Relaxed structures: Ni5Co2SiGe3

In Ni5Co2SiGe3, every Ni atom was replaced by Zr, Pd, Ir or Pt. Each began in the structure of Ni5Co2SiGe3, and the atoms and the lattice relaxed within its symmetry.

Ni5Co2SiGe3 (P3m1), relaxed in PBEsol (VASP):
{"group": "P3m1", "cell": {"a": 3.904, "c": 9.826}, "sites": [["Co", "1a", 0, 0, 0.6271], ["Co", "1c", "2/3", "1/3", 0.4946], ["Ge", "1b", "1/3", "2/3", 0.5082], ["Ge", "1c", "2/3", "1/3", 0.246], ["Ge", "1c", "2/3", "1/3", 0.7466], ["Ni", "1a", 0, 0, 0.1188], ["Ni", "1a", 0, 0, 0.371], ["Ni", "1a", 0, 0, 0.8818], ["Ni", "1b", "1/3", "2/3", 0.2381], ["Ni", "1b", "1/3", "2/3", 0.7667], ["Si", "1b", "1/3", "2/3", 0.0012]]}

Pd5Co2SiGe3 (P3m1), held on the lattice of Ni5Co2SiGe3, relaxed in PBEsol (VASP):
{"group": "P3m1", "cell": {"a": 3.904, "c": 9.826}, "sites": [["Co", "1a", 0, 0, 0.6249], ["Co", "1c", "2/3", "1/3", 0.4991], ["Ge", "1b", "1/3", "2/3", 0.5116], ["Ge", "1c", "2/3", "1/3", 0.2451], ["Ge", "1c", "2/3", "1/3", 0.7304], ["Pd", "1a", 0, 0, 0.1194], ["Pd", "1a", 0, 0, 0.383], ["Pd", "1a", 0, 0, 0.8785], ["Pd", "1b", "1/3", "2/3", 0.2506], ["Pd", "1b", "1/3", "2/3", 0.7575], ["Si", "1b", "1/3", "2/3", 0.9998]]}
